Crystal record: HfPdAgSn (F-43m)

This crystal was modelled from HfPdAgAl (F-43m) by replacing Al by Sn.

Our DFT code relaxed the cell in r2SCAN, with our DFT code's soft PAW datasets, plane waves to 500 eV, Gaussian smearing of 0.1 eV. A copy was also relaxed with the hybrid HSE06 (our DFT code), PBEsol (our DFT code) and PBEsol+SOC (VASP).

Computing times, on virtual CPUs of a shared AMD EPYC server
Method | k-points | One run
r2SCAN (our DFT code) | 11×11×11 | 41 s on 1 CPU
r2SCAN (VASP) | 11×11×11 | not given
PBEsol (our DFT code) | 11×11×11 | 23 s on 1 CPU
PBEsol+SOC (VASP) | 11×11×11 | not given
MS-PBEl (VASP) | 11×11×11 | not given
LAK (VASP) | 11×11×11 | not given
HISS (our DFT code) | 9×9×9 | 59 s on 6 CPUs
HSE06 (our DFT code) | 9×9×9 | 42 s on 6 CPUs
RPA@r2SCAN (VASP) | n/a | not given
PBEsol+DMFT (w2dynamics) | 16×16×16 | not given
One run is the wall time to compute the 4-atom cell from scratch, at fixed geometry with those k-points, plus any analysis of its bands, orbitals and charges, which differs between methods. The RPA's time for a cell covers about twenty starts of its program, on the primitive cell and several k-meshes, which count as one run. DMFT's k-points and times are for primitive cells, which can have fewer atoms, and one run covers its bands and all the iterations of its loop.

A machine-learned potential finds that this structure, once disturbed, distorts and gains at least 6 meV per atom. HSE06 tends to make a metal's bands too wide and its moments too large, so a GGA is often nearer to measurement. The density of states is a broadened average over interpolated bands, and can be 20% or more from the value at the Fermi level itself.

Formation energy (eV/atom): r2SCAN gives −0.318, HSE06 gives −0.417, PBEsol gives −0.379
Volume per atom (Å³): r2SCAN gives 18.40, HSE06 gives 18.45, PBEsol gives 18.06, PBEsol+SOC gives 17.99
Bulk modulus (GPa): HSE06 gives 135
Density of states at E_F (states/eV per atom): r2SCAN gives 0.33, HSE06 gives 0.30, PBEsol gives 0.36, PBEsol+SOC gives 0.37
Shear modulus (GPa): HSE06 gives 22
Highest phonon at Γ (cm⁻¹): r2SCAN gives 135, HSE06 gives 136, PBEsol gives 137

It has no band gap in r2SCAN. It has none in HISS or HSE06 either. LAK in the program VASP disagrees on the formation energy, giving −0.153 eV/atom. Dynamical mean-field theory (PBEsol+DMFT in w2dynamics; U = 5.1 eV and J = 0.7 eV on Pd d) describes the paramagnet at 600 K. Such results depend on U and J. The paramagnet is a Fermi liquid. It has a mass enhancement of 1.0 and no large unscreened d moment.

At 0 K, r2SCAN finds no imaginary vibration at the zone centre, though PBEsol finds almost no stiffness against one strain. The RPA's numerical error is about 5 meV per atom in a crystal with a clear gap and 15 in one without, or at times three times that, so it doesn't resolve smaller differences. In RPA@r2SCAN (VASP), at the r2SCAN geometry, this crystal's formation energy from the elements is −0.349 eV/atom.

data_HfPdAgSn
_symmetry_space_group_name_H-M 'F-43m'
_symmetry_Int_Tables_number 216
_cell_length_a 6.653
_cell_length_b 6.653
_cell_length_c 6.653
_cell_angle_alpha 90
_cell_angle_beta 90
_cell_angle_gamma 90
loop_
_atom_site_label
_atom_site_fract_x
_atom_site_fract_y
_atom_site_fract_z
Sn1 0 0 0.5
Pd1 0.25 0.25 0.25
Ag1 0.25 0.25 0.75
Hf1 0 0 0